Relaxed structures: Fe

Films of Fe with (001) faces were cut to different thicknesses. Each has the bulk's composition, and bare surfaces. The in-plane lattice was held at the bulk's, and all atoms relaxed.

The (001) surface of Fe (Fm-3m), 3.4 Å film, relaxed in PBEsol (VASP) (doubtful):
2
Lattice="2.406 0 0 0 2.406 0 0 0 14.7013" pbc="T T F"
Fe 1.203 1.203 6.613
Fe 0 0 8.088

The (001) surface of Fe (Fm-3m), 5.1 Å film, relaxed in PBEsol (VASP) (doubtful):
3
Lattice="2.406 0 0 0 2.406 0 0 0 16.4027" pbc="T T F"
Fe 1.203 1.203 6.553
Fe 0 0 8.201
Fe 1.203 1.203 9.849

The (001) surface of Fe (Fm-3m), 6.8 Å film, relaxed in PBEsol (VASP) (doubtful):
4
Lattice="2.406 0 0 0 2.406 0 0 0 18.104" pbc="T T F"
Fe 1.203 1.203 6.592
Fe 0 0 8.153
Fe 1.203 1.203 9.951
Fe 0 0 11.512

The (001) surface of Fe (Fm-3m), 8.5 Å film, relaxed in PBEsol (VASP) (doubtful):
5
Lattice="2.406 0 0 0 2.406 0 0 0 19.8053" pbc="T T F"
Fe 1.203 1.203 6.569
Fe 0 0 8.176
Fe 1.203 1.203 9.903
Fe 0 0 11.629
Fe 1.203 1.203 13.236
